Relaxed structures: TiTaMnIr

Films of TiTaMnIr with (110) faces were cut to different thicknesses. Each has the bulk's composition, and bare surfaces. The in-plane lattice was held at the bulk's, and all atoms relaxed.

The (110) surface of TiTaMnIr (F-43m), 4.3 Å film, spin-polarized, relaxed in PBEsol:
8
Lattice="6.1247 0 0 0 4.3308 0 0 0 15.1659" pbc="T T F"
Ta 0.003 2.165 6.538
Ti 3.051 2.165 6.506
Ir 1.511 0 6.596
Mn 4.621 0 6.756
Mn 1.559 2.165 8.41
Ta 3.066 0 8.628
Ir 4.574 2.165 8.57
Ti 6.114 0 8.659

The (110) surface of TiTaMnIr (F-43m), 6.5 Å film, spin-polarized, relaxed in PBEsol:
12
Lattice="6.1247 0 0 0 4.3308 0 0 0 17.3318" pbc="T T F"
Ti 3.067 2.165 6.413
Ta 0.007 2.165 6.486
Ir 1.52 0 6.624
Mn 4.617 0 6.665
Ti 0 0 8.666
Ta 3.062 0 8.666
Mn 1.491 2.165 8.666
Ir 4.586 2.165 8.666
Ir 1.52 0 10.708
Mn 4.617 0 10.667
Ta 0.007 2.165 10.846
Ti 3.067 2.165 10.919

The (110) surface of TiTaMnIr (F-43m), 8.7 Å film, spin-polarized, relaxed in PBEsol:
16
Lattice="6.1247 0 0 0 4.3308 0 0 0 19.4977" pbc="T T F"
Ti 3.087 2.165 6.42
Ta 0.003 2.165 6.476
Ir 1.525 0 6.616
Mn 4.633 0 6.744
Ta 3.056 0 8.648
Ti 6.105 0 8.621
Mn 1.509 2.165 8.637
Ir 4.58 2.165 8.66
Ir 1.518 0 10.838
Ta 6.118 2.165 10.85
Mn 4.572 0 10.86
Ti 3.043 2.165 10.877
Mn 1.571 2.165 12.753
Ir 4.588 2.165 12.882
Ta 3.066 0 13.021
Ti 0.024 0 13.077
